Crystal record: BaScAgTeSe2 (Cmc21)

This crystal was built from BaYAgSe3 (Cmcm) by replacing Y by Sc, then replacing 33.3% of the Se by Te in an ordered pattern.

The geometry is from r2SCAN (our DFT code, 500 eV cutoff) under symmetry constraints. Single-point runs followed with the hybrid HSE06 (our DFT code). Values from PBEsol (our DFT code) follow a separate relaxation.

Computing times, on virtual CPUs of a shared Intel Xeon server
Method | k-points | One run
r2SCAN (our DFT code) | 6×6×3 | 3 min on 2 CPUs
PBEsol (our DFT code) | 6×6×3 | 2.5 min on 1 CPU
r2SCAN+D3(BJ)-ATM (our DFT code) | 6×6×3 | 2.9 min on 1 CPU
HSE06 (our DFT code) | 4×4×1 | 91 s on 2 CPUs
DD-PBE0 (VASP) | 4×4×1 | not given
One run is the wall time to compute the 12-atom cell from scratch, at fixed geometry with those k-points, plus any analysis of its bands, orbitals and charges, which differs between methods. One run of DD-PBE0 (VASP) leaves out the run for its permittivity.

Spin-orbit coupling is left out of the properties listed below, though the crystal holds Te. A static permittivity above about 25 can be sensitive to the pseudopotential for Ba. Programs then differ by 10 to 40%, and two that agree can share an error.

data_BaScAgTeSe2
_symmetry_space_group_name_H-M 'Cmc21'
_symmetry_Int_Tables_number 36
_cell_length_a 4.252
_cell_length_b 14.373
_cell_length_c 10.787
_cell_angle_alpha 90
_cell_angle_beta 90
_cell_angle_gamma 90
loop_
_atom_site_label
_atom_site_fract_x
_atom_site_fract_y
_atom_site_fract_z
Se1 0 0.0768 0.7577
Te1 0 0.6319 0.4598
Se2 0 0.6323 0.0462
Sc1 0 0.014 0.9915
Ag1 0 0.5304 0.2448
Ba1 0 0.2514 0.2499

Property | Method and value
Band gap (eV) | r2SCAN gives 1.16, HSE06 gives 1.63, PBEsol gives 0.62
Formation energy (eV/atom) | r2SCAN gives −1.553, PBEsol gives −1.352
Volume per atom (Å³) | r2SCAN gives 27.46, PBEsol gives 25.97
Mean static permittivity | r2SCAN gives 21.6
Bulk modulus (GPa) | PBEsol gives 48

In r2SCAN the gap is indirect; the valence edge is mainly Se p and Te p; the conduction edge is mainly Sc d.

At 0 K, r2SCAN finds no imaginary vibration at the zone centre. Its r2SCAN energy of mixing from BaScAgSe3 and BaScAgTe3 in the Cmcm structure is +5 meV/atom.